Relaxed structures: RuCo

In RuCo, every Ru atom was replaced by Rh, Pd or Pt. Each began in the structure of RuCo, and the atoms and the lattice relaxed within its symmetry.

RuCo (R-3m), spin-polarized, relaxed in PBE (Quantum ESPRESSO):
{"group": "R-3m", "cell": {"a": 2.623, "c": 12.592}, "sites": [["Co", "3a", 0, 0, 0], ["Ru", "3b", 0, 0, 0.5]]}

RhCo (R-3m), spin-polarized, relaxed in PBE (Quantum ESPRESSO):
{"group": "R-3m", "cell": {"a": 2.643, "c": 12.635}, "sites": [["Co", "3a", 0, 0, 0], ["Rh", "3b", 0, 0, 0.5]]}

PdCo (R-3m), spin-polarized, not the ground state, relaxed in PBE (Quantum ESPRESSO):
{"group": "R-3m", "cell": {"a": 2.691, "c": 12.85}, "sites": [["Co", "3a", 0, 0, 0], ["Pd", "3b", 0, 0, 0.5]]}

PtCo (R-3m), spin-polarized, not the ground state, relaxed in PBE (Quantum ESPRESSO):
{"group": "R-3m", "cell": {"a": 2.707, "c": 12.831}, "sites": [["Co", "3a", 0, 0, 0], ["Pt", "3b", 0, 0, 0.5]]}

PtCo (R-3m), held on the lattice of RuCo, spin-polarized, relaxed in PBE (Quantum ESPRESSO):
{"group": "R-3m", "cell": {"a": 2.623, "c": 12.591}, "sites": [["Co", "3a", 0, 0, 0], ["Pt", "3b", 0, 0, 0.5]]}
